Relaxed structures: InBr

In InBr, one In atom in 12 was replaced by Zn, Cd or Pb. All runs used one cell of 24 atoms, in which the atoms and the lattice relaxed.

InBr (Cmcm), relaxed in PBEsol (VASP):
{"group": "Cmcm", "cell": {"a": 4.479, "b": 12.085, "c": 4.494}, "sites": [["Br", "4c", 0, 0.1474, 0.75], ["In", "4c", 0, 0.3954, 0.75]]}

Zn substituting for In in InBr (Cmcm), 1 in 12, relaxed in PBEsol (VASP):
{"group": "Amm2", "cell": {"a": 8.52, "b": 13.687, "c": 11.997}, "sites": [["Br", "2a", 0, 0, 0.1617], ["Br", "2b", 0.5, 0, 0.174], ["Br", "4c", 0.2475, 0, 0.4901], ["Br", "4d", 0, 0.1693, 0.681], ["Br", "4e", 0.5, 0.1673, 0.6894], ["Br", "8f", 0.2466, 0.1672, 0.9753], ["In", "2b", 0.5, 0, 0.9263], ["In", "4c", 0.2146, 0, 0.7571], ["In", "4d", 0, 0.1627, 0.432], ["In", "4e", 0.5, 0.1647, 0.4439], ["In", "8f", 0.2548, 0.168, 0.2257], ["Zn", "2a", 0, 0, 0.947]]}

Cd substituting for In in InBr (Cmcm), 1 in 12, relaxed in PBEsol (VASP):
{"group": "Amm2", "cell": {"a": 8.599, "b": 13.68, "c": 12.04}, "sites": [["Br", "2a", 0, 0, 0.1812], ["Br", "2b", 0.5, 0, 0.1815], ["Br", "4c", 0.247, 0, 0.4825], ["Br", "4d", 0, 0.1692, 0.6794], ["Br", "4e", 0.5, 0.1635, 0.6885], ["Br", "8f", 0.2495, 0.1666, 0.9787], ["Cd", "2a", 0, 0, 0.9418], ["In", "2b", 0.5, 0, 0.9329], ["In", "4c", 0.2293, 0, 0.7422], ["In", "4d", 0, 0.1648, 0.4333], ["In", "4e", 0.5, 0.1663, 0.4432], ["In", "8f", 0.2541, 0.1673, 0.2274]]}

Pb substituting for In in InBr (Cmcm), 1 in 12, relaxed in PBEsol (VASP):
{"group": "Amm2", "cell": {"a": 9.087, "b": 13.291, "c": 11.948}, "sites": [["Br", "2a", 0, 0, 0.1812], ["Br", "2b", 0.5, 0, 0.1879], ["Br", "4c", 0.2573, 0, 0.4824], ["Br", "4d", 0, 0.1635, 0.69], ["Br", "4e", 0.5, 0.1671, 0.6823], ["Br", "8f", 0.2376, 0.1615, 0.9814], ["In", "2b", 0.5, 0, 0.9388], ["In", "4c", 0.2622, 0, 0.728], ["In", "4d", 0, 0.1634, 0.4367], ["In", "4e", 0.5, 0.1679, 0.4303], ["In", "8f", 0.2468, 0.1677, 0.2342], ["Pb", "2a", 0, 0, 0.9302]]}
